Relaxed structures: RbNbCl6

In RbNbCl6, a fraction x of the Cl atoms was replaced by I. Every composition used one cell of 8 atoms with 6 of these sites, and the atoms and the lattice relaxed.

RbNbCl6 (R-3), relaxed in r2SCAN (GPAW):
{"group": "R-3", "cell": {"a": 9.427, "c": 8.629}, "sites": [["Cl", "18f", 0.0587, 0.832, 0.6594], ["Nb", "3b", 0, 0, 0.5], ["Rb", "3a", 0, 0, 0]]}

RbNbCl6 (R-3), relaxed in LDA (SIESTA):
{"group": "R-3", "cell": {"a": 8.986, "c": 8.285}, "sites": [["Cl", "18f", 0.0512, 0.818, 0.6647], ["Nb", "3b", 0, 0, 0.5], ["Rb", "3a", 0, 0, 0]]}

RbNbI2Cl4 (P-1), relaxed in r2SCAN (GPAW):
{"group": "P-1", "cell": {"a": 6.334, "b": 6.743, "c": 7.074, "alpha": 95.73, "beta": 113.16, "gamma": 95.38}, "sites": [["Cl", "2i", 0.147, 0.607, 0.2622], ["Cl", "2i", 0.2026, 0.2204, 0.5253], ["I", "2i", 0.3859, 0.7221, 0.8269], ["Nb", "1g", 0, 0.5, 0.5], ["Rb", "1a", 0, 0, 0]]}

RbNbI4Cl2 (P-1), relaxed in LDA (SIESTA):
{"group": "P-1", "cell": {"a": 5.962, "b": 6.724, "c": 6.893, "alpha": 93.19, "beta": 92.46, "gamma": 112.42}, "sites": [["Cl", "2i", 0.1536, 0.2438, 0.5904], ["I", "2i", 0.2654, 0.5628, 0.1781], ["I", "2i", 0.3885, 0.8201, 0.7041], ["Nb", "1g", 0, 0.5, 0.5], ["Rb", "1a", 0, 0, 0]]}

RbNbI6 (R-3), relaxed in r2SCAN (GPAW):
{"group": "R-3", "cell": {"a": 11.062, "c": 9.65}, "sites": [["I", "18f", 0.0479, 0.8238, 0.6663], ["Nb", "3b", 0, 0, 0.5], ["Rb", "3a", 0, 0, 0]]}

RbNbI6 (R-3), relaxed in LDA (SIESTA):
{"group": "R-3", "cell": {"a": 10.353, "c": 9.284}, "sites": [["I", "18f", 0.0428, 0.809, 0.67], ["Nb", "3b", 0, 0, 0.5], ["Rb", "3a", 0, 0, 0]]}
